Relaxed structures: W3MoSe4Te3S

Shear strain was applied to W3MoSe4Te3S between [100] and [010]. The strain is the decrease of the right angle between them, in hundredths of a radian. Indices refer to the conventional cell of the ordered crystal (Pm). Only the atoms relaxed in the strained cells.

W3MoSe4Te3S (Pm), +1.12% shear strain between [100] and [010], relaxed in PBE+D3(BJ) (GPAW):
12
Lattice="5.7578 0.0323 0.0003 -0.0187 -3.3399 0 0.0733 0.0004 -13.1462" pbc="T T T"
Te 4.736 -1.648 -11.722
Se 1.889 0.006 -11.458
W 3.782 -3.318 -9.806
W 0.91 -1.664 -9.823
Se 4.757 -1.647 -8.165
Te 1.869 0.006 -7.906
Se 3.95 -3.313 -5.075
S 1.056 -1.659 -4.87
Mo 4.895 -1.642 -3.392
W 2.039 0.011 -3.416
Se 3.923 -3.314 -1.749
Te 1.068 -1.66 -1.492

W3MoSe4Te3S (Pm), +2.25% shear strain between [100] and [010], relaxed in PBE+D3(BJ) (GPAW):
12
Lattice="5.7578 0.0648 0.0003 -0.0376 -3.3399 0 0.0733 0.0008 -13.1462" pbc="T T T"
Te 4.727 -1.626 -11.722
Se 1.89 0.013 -11.458
W 3.764 -3.296 -9.806
W 0.9 -1.659 -9.823
Se 4.748 -1.625 -8.166
Te 1.869 0.011 -7.906
Se 3.93 -3.287 -5.075
S 1.046 -1.648 -4.87
Mo 4.885 -1.615 -3.392
W 2.038 0.023 -3.417
Se 3.904 -3.288 -1.749
Te 1.059 -1.649 -1.492

W3MoSe4Te3S (Pm), +3.38% shear strain between [100] and [010], relaxed in PBE+D3(BJ) (GPAW):
12
Lattice="5.7578 0.0973 0.0003 -0.0564 -3.3399 0 0.0733 0.0012 -13.1462" pbc="T T T"
Te 4.717 -1.605 -11.722
Se 1.89 0.019 -11.458
W 3.745 -3.274 -9.807
W 0.891 -1.653 -9.823
Se 4.739 -1.602 -8.166
Te 1.87 0.018 -7.906
Se 3.911 -3.26 -5.074
S 1.037 -1.638 -4.87
Mo 4.876 -1.588 -3.392
W 2.038 0.034 -3.416
Se 3.885 -3.262 -1.749
Te 1.049 -1.638 -1.492
